Relaxed structures: Hg3AsS4Cl

In Hg3AsS4Cl, one Cl atom in 4 was replaced by O, Br or I. All runs used one cell of 36 atoms, in which the atoms and the lattice relaxed.

Hg3AsS4Cl (P63mc), relaxed in HSE06:
{"group": "P6_3mc", "cell": {"a": 7.491, "c": 9.808}, "sites": [["As", "2a", 0, 0, 0.0151], ["Cl", "2b", "1/3", "2/3", 0.6984], ["Hg", "6c", 0.0036, 0.5018, 0.0051], ["S", "2b", "1/3", "2/3", 0.1285], ["S", "6c", 0.1492, 0.2983, 0.3936]]}

Hg3AsS4Cl (P63mc), relaxed in PBEsol (doubtful: it relaxed to a cell whose proportions differ from the given one's by over 8%):
{"group": "P6_3mc", "cell": {"a": 7.447, "c": 8.967}, "sites": [["As", "2a", 0, 0, 0.4779], ["Cl", "2b", "1/3", "2/3", 0.2847], ["Hg", "6c", 0.0063, 0.5032, 0.9976], ["S", "2b", "1/3", "2/3", 0.8578], ["S", "6c", 0.1493, 0.2986, 0.6161]]}

Hg3AsS4Cl (P63mc), relaxed in r2SCAN:
{"group": "P6_3mc", "cell": {"a": 7.513, "c": 9.257}, "sites": [["As", "2a", 0, 0, 0.0189], ["Cl", "2b", "1/3", "2/3", 0.7136], ["Hg", "6c", 0.0066, 0.5033, 0.0021], ["S", "2b", "1/3", "2/3", 0.137], ["S", "6c", 0.1487, 0.2973, 0.3876]]}

O substituting for Cl in Hg3AsS4Cl (P63mc), 1 in 4, spin-polarized, relaxed in HSE06:
36
Lattice="7.4903 0 0 -3.7452 6.4868 0 0 0 19.9907" pbc="T T T"
As 0 0 0.103
Hg -1.864 3.248 0.072
Hg 1.864 3.248 0.072
Hg 0 6.477 0.072
S 0 4.325 1.254
Cl 3.745 2.162 1.857
S 0 2.025 3.885
S -1.992 5.474 3.885
S 1.992 5.474 3.885
As 0 0 4.652
Hg -1.77 3.302 5.522
Hg 1.77 3.302 5.522
Hg 0 6.369 5.522
O 0 4.325 6.248
S 3.745 2.162 6.336
S 1.676 0.968 8.956
S 5.814 0.968 8.956
S 3.745 4.552 8.956
As 0 0 10.149
Hg -1.868 3.246 10.085
Hg 1.868 3.246 10.085
Hg 0 6.481 10.085
S 0 4.325 11.256
Cl 3.745 2.162 11.921
S 0 1.942 13.937
S -2.063 5.516 13.937
S 2.063 5.516 13.937
As 0 0 15.119
Hg 3.745 0.016 15.071
Hg 1.887 3.235 15.071
Hg 5.604 3.235 15.071
S 3.745 2.162 16.26
Cl 0 4.325 16.898
S 1.68 0.97 18.916
S 5.81 0.97 18.916
S 3.745 4.547 18.916

O substituting for Cl in Hg3AsS4Cl (P63mc), 1 in 4, spin-polarized, relaxed in PBEsol (doubtful: it relaxed to a cell whose proportions differ from the given one's by over 8%):
36
Lattice="7.4742 0 0 -3.7371 6.4729 0 0 0 17.4774" pbc="T T T"
Hg -1.857 3.243 0.128
Hg 1.857 3.243 0.128
Hg 0 6.459 0.128
As 0 0 0.295
S 0 4.315 1.32
Cl 3.737 2.158 1.887
S 0 1.983 3.281
S -2.02 5.481 3.281
S 2.02 5.481 3.281
As 0 0 4.282
Hg -1.759 3.299 4.762
Hg 1.759 3.299 4.762
Hg 0 6.347 4.762
S 3.737 2.158 5.581
O 0 4.315 5.645
S 1.658 0.958 7.641
S 5.816 0.958 7.641
S 3.737 4.558 7.641
Hg -1.848 3.248 8.684
Hg 1.848 3.248 8.684
Hg 0 6.449 8.684
As 0 0 8.902
S 0 4.315 9.885
Cl 3.737 2.158 10.554
S 0 1.933 12.069
S -2.063 5.506 12.069
S 2.063 5.506 12.069
Hg 3.737 0.034 13.145
Hg 1.898 3.22 13.145
Hg 5.576 3.22 13.145
As 0 0 13.303
S 3.737 2.158 14.375
Cl 0 4.315 14.984
S 1.66 0.958 16.525
S 5.814 0.958 16.525
S 3.737 4.556 16.525

O substituting for Cl in Hg3AsS4Cl (P63mc), 1 in 4, spin-polarized, relaxed in r2SCAN (doubtful: it relaxed to a cell whose proportions differ from the given one's by over 8%):
36
Lattice="7.5311 0 0 -3.7656 6.5221 0 0 0 18.2865" pbc="T T T"
Hg -1.871 3.268 0.108
Hg 1.871 3.268 0.108
Hg 0 6.508 0.108
As 0 0 0.199
S 0 4.348 1.295
Cl 3.766 2.174 1.915
S 0 2.006 3.496
S -2.028 5.519 3.496
S 2.028 5.519 3.496
As 0 0 4.377
Hg -1.769 3.327 5.062
Hg 1.769 3.327 5.062
Hg 0 6.391 5.062
S 3.766 2.174 5.831
O 0 4.348 5.888
S 1.667 0.963 8.051
S 5.864 0.963 8.051
S 3.766 4.597 8.051
Hg -1.865 3.271 9.117
Hg 1.865 3.271 9.117
Hg 0 6.502 9.117
As 0 0 9.283
S 0 4.348 10.305
Cl 3.766 2.174 11.01
S 0 1.944 12.656
S -2.082 5.55 12.656
S 2.082 5.55 12.656
Hg 3.766 0.032 13.754
Hg 1.91 3.245 13.754
Hg 5.621 3.245 13.754
As 0 0 13.86
S 3.766 2.174 14.968
Cl 0 4.348 15.626
S 1.677 0.968 17.282
S 5.854 0.968 17.282
S 3.766 4.585 17.282

Br substituting for Cl in Hg3AsS4Cl (P63mc), 1 in 4, relaxed in HSE06:
36
Lattice="7.4914 0 0 -3.7457 6.4877 0 0 0 19.7776" pbc="T T T"
Hg -1.853 3.256 0.026
Hg 1.853 3.256 0.026
Hg 0 6.464 0.026
As 0 0 0.126
S 0 4.325 1.235
Cl 3.746 2.163 1.927
S 0 1.936 3.824
S -2.069 5.52 3.824
S 2.069 5.52 3.824
Hg 3.746 0.03 4.924
Hg 1.898 3.229 4.924
Hg 5.593 3.229 4.924
As 0 0 5.013
S 3.746 2.163 6.143
Br 0 4.325 6.971
S 1.679 0.97 8.901
S 5.812 0.97 8.901
S 3.746 4.549 8.901
Hg -1.853 3.255 10.003
Hg 1.853 3.255 10.003
Hg 0 6.465 10.003
As 0 0 10.086
S 0 4.325 11.215
Cl 3.746 2.163 11.898
S 0 1.935 13.811
S -2.07 5.52 13.811
S 2.07 5.52 13.811
Hg 3.746 0.023 14.904
Hg 1.893 3.232 14.904
Hg 5.598 3.232 14.904
As 0 0 15.003
S 3.746 2.163 16.113
Cl 0 4.325 16.802
S 1.676 0.968 18.712
S 5.816 0.968 18.712
S 3.746 4.553 18.712

Br substituting for Cl in Hg3AsS4Cl (P63mc), 1 in 4, relaxed in PBEsol (doubtful: it relaxed to a cell whose proportions differ from the given one's by over 8%):
36
Lattice="7.4468 0 0 -3.7234 6.4491 0 0 0 18.0971" pbc="T T T"
Hg -1.826 3.245 0
Hg 1.826 3.245 0
Hg 0 6.408 0
As 0 0 0.184
S 0 4.299 1.255
Cl 3.723 2.15 1.921
S 0 1.928 3.407
S -2.054 5.485 3.407
S 2.054 5.485 3.407
Hg 3.723 0.053 4.479
Hg 1.908 3.198 4.479
Hg 5.539 3.198 4.479
As 0 0 4.64
S 3.723 2.15 5.758
Br 0 4.299 6.507
S 1.672 0.965 8.054
S 5.775 0.965 8.054
S 3.723 4.519 8.054
Hg -1.828 3.244 9.129
Hg 1.828 3.244 9.129
Hg 0 6.41 9.129
As 0 0 9.287
S 0 4.299 10.389
Cl 3.723 2.15 11.038
S 0 1.925 12.553
S -2.056 5.487 12.553
S 2.056 5.487 12.553
Hg 3.723 0.041 13.614
Hg 1.897 3.204 13.614
Hg 5.55 3.204 13.614
As 0 0 13.794
S 3.723 2.15 14.868
Cl 0 4.299 15.526
S 1.667 0.962 17.039
S 5.78 0.962 17.039
S 3.723 4.524 17.039

Br substituting for Cl in Hg3AsS4Cl (P63mc), 1 in 4, relaxed in r2SCAN:
36
Lattice="7.5092 0 0 -3.7546 6.5032 0 0 0 18.7155" pbc="T T T"
As 0 0 0.151
S 0 4.335 1.246
Cl 3.755 2.168 1.963
S 0 1.935 3.558
S -2.079 5.536 3.558
S 2.079 5.536 3.558
Hg 3.755 0.055 4.628
Hg 1.925 3.224 4.628
Hg 5.585 3.224 4.628
As 0 0 4.77
S 3.755 2.168 5.902
Br 0 4.335 6.713
S 1.681 0.97 8.365
S 5.829 0.97 8.365
S 3.755 4.563 8.365
Hg -1.843 3.272 9.446
Hg 1.843 3.272 9.446
Hg 0 6.463 9.446
As 0 0 9.572
S 0 4.335 10.697
Cl 3.755 2.168 11.402
S 0 1.934 13.017
S -2.079 5.536 13.017
S 2.079 5.536 13.017
Hg 3.755 0.042 14.08
Hg 1.914 3.23 14.08
Hg 5.595 3.23 14.08
As 0 0 14.232
S 3.755 2.168 15.329
Cl 0 4.335 16.042
S 1.675 0.967 17.65
S 5.834 0.967 17.65
S 3.755 4.569 17.65
Hg -1.84 3.273 18.712
Hg 1.84 3.273 18.712
Hg 0 6.46 18.712

I substituting for Cl in Hg3AsS4Cl (P63mc), 1 in 4, relaxed in HSE06:
36
Lattice="7.4913 0 0 -3.7457 6.4877 0 0 0 20.1857" pbc="T T T"
As 0 0 0.074
S 0 4.325 1.182
Cl 3.746 2.163 1.875
S 0 1.938 3.762
S -2.067 5.518 3.762
S 2.067 5.518 3.762
As 0 0 4.945
Hg 3.746 0.03 4.882
Hg 1.899 3.229 4.882
Hg 5.592 3.229 4.882
S 3.746 2.163 6.103
I 0 4.325 7.136
S 1.683 0.972 9.239
S 5.808 0.972 9.239
S 3.746 4.544 9.239
As 0 0 10.418
Hg -1.856 3.254 10.354
Hg 1.856 3.254 10.354
Hg 0 6.468 10.354
S 0 4.325 11.562
Cl 3.746 2.163 12.244
S 0 1.935 14.163
S -2.07 5.52 14.163
S 2.07 5.52 14.163
Hg 3.746 0.023 15.258
Hg 1.892 3.233 15.258
Hg 5.599 3.233 15.258
As 0 0 15.354
S 3.746 2.163 16.465
Cl 0 4.325 17.151
S 1.676 0.968 19.068
S 5.815 0.968 19.068
S 3.746 4.552 19.068
Hg -1.853 3.255 20.162
Hg 1.853 3.255 20.162
Hg 0 6.465 20.162

I substituting for Cl in Hg3AsS4Cl (P63mc), 1 in 4, relaxed in PBEsol (doubtful: it relaxed to a cell whose proportions differ from the given one's by over 8%):
36
Lattice="7.4456 0 0 -3.7228 6.4481 0 0 0 18.434" pbc="T T T"
As 0 0 0.146
S 0 4.299 1.21
Cl 3.723 2.149 1.887
S 0 1.932 3.341
S -2.05 5.482 3.341
S 2.05 5.482 3.341
Hg 3.723 0.06 4.441
Hg 1.913 3.194 4.441
Hg 5.532 3.194 4.441
As 0 0 4.563
S 3.723 2.149 5.737
I 0 4.299 6.642
S 1.676 0.968 8.331
S 5.769 0.968 8.331
S 3.723 4.512 8.331
Hg -1.832 3.241 9.423
Hg 1.832 3.241 9.423
Hg 0 6.414 9.423
As 0 0 9.554
S 0 4.299 10.682
Cl 3.723 2.149 11.325
S 0 1.925 12.846
S -2.056 5.486 12.846
S 2.056 5.486 12.846
Hg 3.723 0.04 13.909
Hg 1.896 3.204 13.909
Hg 5.55 3.204 13.909
As 0 0 14.087
S 3.723 2.149 15.162
Cl 0 4.299 15.818
S 1.666 0.962 17.336
S 5.779 0.962 17.336
S 3.723 4.524 17.336
Hg -1.827 3.244 18.393
Hg 1.827 3.244 18.393
Hg 0 6.408 18.393

I substituting for Cl in Hg3AsS4Cl (P63mc), 1 in 4, relaxed in r2SCAN:
36
Lattice="7.5072 0 0 -3.7536 6.5014 0 0 0 19.0897" pbc="T T T"
As 0 0 0.104
S 0 4.334 1.197
Cl 3.754 2.167 1.92
S 0 1.937 3.496
S -2.076 5.533 3.496
S 2.076 5.533 3.496
Hg 3.754 0.062 4.587
Hg 1.931 3.22 4.587
Hg 5.577 3.22 4.587
As 0 0 4.702
S 3.754 2.167 5.88
I 0 4.334 6.855
S 1.687 0.974 8.67
S 5.82 0.974 8.67
S 3.754 4.553 8.67
Hg -1.847 3.268 9.772
Hg 1.847 3.268 9.772
Hg 0 6.467 9.772
As 0 0 9.866
S 0 4.334 11.02
Cl 3.754 2.167 11.718
S 0 1.934 13.341
S -2.079 5.534 13.341
S 2.079 5.534 13.341
Hg 3.754 0.041 14.408
Hg 1.912 3.23 14.408
Hg 5.595 3.23 14.408
As 0 0 14.556
S 3.754 2.167 15.655
Cl 0 4.334 16.365
S 1.675 0.967 17.977
S 5.832 0.967 17.977
S 3.754 4.567 17.977
Hg -1.84 3.272 19.04
Hg 1.84 3.272 19.04
Hg 0 6.459 19.04
